Relaxed structures: Rb2MnCu2Te4

Films of Rb2MnCu2Te4 were cut with (001) or (110) faces. Each has the bulk's composition, and bare surfaces. Indices refer to the conventional cell of the ordered crystal (C2/m). The in-plane lattice was held at the bulk's, and all atoms relaxed.

Rb2MnCu2Te4 (C2/m), spin-polarized, relaxed in PBEsol:
{"group": "C2/m", "cell": {"a": 13.466, "b": 3.976, "c": 10.448, "beta": 112.21}, "sites": [["Cu", "4i", 0.0358, 0.5, 0.1866], ["Mn", "2a", 0, 0, 0], ["Rb", "4i", 0.1776, 0.5, 0.6654], ["Te", "4i", 0.0563, 0, 0.3421], ["Te", "4i", 0.1455, 0.5, 0.0279]]}

The (001) surface of Rb2MnCu2Te4 (C2/m), 9.6 Å film, spin-polarized, relaxed in r2SCAN:
9
Lattice="4.1104 0 0 -2.0552 6.8992 0 0 0 19.5955" pbc="T T F"
Te 0 3.515 6.437
Rb 2.055 0.336 6.694
Cu 2.055 3.776 7.935
Te 2.055 5.882 9.536
Mn 0 4.022 9.798
Te 2.055 2.161 10.059
Cu 2.055 4.267 11.661
Rb 0 0.808 12.902
Te 0 4.528 13.158

The (001) surface of Rb2MnCu2Te4 (C2/m), 9.6 Å film, spin-polarized, relaxed in PBEsol:
9
Lattice="3.9769 0 0 -1.9885 6.7323 0 0 0 19.5955" pbc="T T F"
Te 0 3.444 6.446
Rb 1.988 0.323 6.711
Cu 1.988 3.704 7.982
Te 1.988 5.782 9.564
Mn 0 3.924 9.798
Te 1.988 2.067 10.032
Cu 1.988 4.145 11.614
Rb 0 0.793 12.885
Te 0 4.405 13.149

The (110) surface of Rb2MnCu2Te4 (C2/m), 7.6 Å film, spin-polarized, relaxed in r2SCAN:
18
Lattice="7.1988 0.0463 0 -3.2773 9.7696 0 0 0 20.3284" pbc="T T F"
Te 7.085 0.32 6.086
Rb 2.595 3.031 6.824
Cu 2.848 8.391 7.541
Te -0.953 3.605 8.054
Mn 6.141 1.113 8.342
Te 2.276 6.315 8.63
Rb -1.303 7.262 8.853
Te 3.692 0.817 9.569
Cu 2.117 8.482 9.985
Cu 5.523 2.685 10.343
Te 0.026 0.534 10.759
Rb 1.743 3.859 11.475
Te 5.364 4.852 11.698
Mn 4.776 0.284 11.987
Te 1.393 7.516 12.274
Cu 4.791 2.776 12.787
Rb -2.154 8.09 13.505
Te 3.832 1.077 14.243

The (110) surface of Rb2MnCu2Te4 (C2/m), 7.6 Å film, spin-polarized, relaxed in PBEsol:
18
Lattice="7.0199 0.0052 0 -3.2514 9.7295 0 0 0 20.3284" pbc="T T F"
Te 6.364 0.651 6.012
Rb 2.696 2.954 6.794
Cu 2.528 8.491 7.432
Te -0.765 3.596 8.262
Mn 5.921 1.132 8.426
Te 2.05 6.339 8.414
Rb -1.459 7.133 9.028
Te 3.564 0.867 9.642
Cu 1.941 8.452 9.86
Cu 5.446 2.604 10.468
Te 0.054 0.455 10.687
Rb 1.826 3.918 11.301
Mn 4.717 0.195 11.903
Te 5.337 4.717 11.914
Te 1.132 7.456 12.067
Cu 4.858 2.566 12.896
Rb -2.329 8.097 13.534
Te 4.274 0.676 14.316
